Relaxed structures: SnSe

In a sheet of SnSe, every Se atom was replaced by S or Te. Each began in the structure of SnSe, and the atoms and the in-plane lattice relaxed within its symmetry.

A sheet of SnSe, relaxed in optB86b-vdW (VASP):
4
Lattice="4.2725 0 0 0 4.2903 0 0 0 16.016" pbc="T T F"
Sn 3.204 3.986 6.607
Se 1.068 1.929 6.697
Se 3.204 4.074 9.319
Sn 1.068 1.841 9.409

A sheet of SnS, relaxed in PBEsol (GPAW):
4
Lattice="4.0358 0 0 0 4.0879 0 0 0 15.6816" pbc="T T F"
Sn 3.027 3.757 6.42
S 1.009 1.879 6.71
S 3.027 3.923 8.971
Sn 1.009 1.713 9.261

A sheet of SnS, relaxed in optB86b-vdW (VASP):
4
Lattice="4.0545 0 0 0 4.1294 0 0 0 15.6816" pbc="T T F"
Sn 3.041 3.779 6.362
S 1.014 1.914 6.747
S 3.041 3.979 8.935
Sn 1.014 1.714 9.32

A sheet of SnTe, relaxed in optB86b-vdW (VASP):
4
Lattice="4.5227 0 0 0 4.5247 0 0 0 16.0305" pbc="T T F"
Te 1.131 1.993 6.434
Sn 3.392 4.244 6.679
Sn 1.131 1.982 9.351
Te 3.392 4.256 9.597

A sheet of SnTe, relaxed in r2SCAN (VASP):
4
Lattice="4.511 0 0 0 4.685 0 0 0 16.0305" pbc="T T F"
Te 1.128 2.202 6.513
Sn 3.383 4.257 6.629
Sn 1.128 1.915 9.402
Te 3.383 4.544 9.517

A sheet of SnS, held on the lattice of SnSe, relaxed in optB86b-vdW (VASP):
4
Lattice="4.2676 0 0 0 4.304 0 0 0 16.016" pbc="T T F"
Sn 3.201 3.851 6.607
S 1.067 2.083 6.865
S 3.201 4.235 9.151
Sn 1.067 1.699 9.409
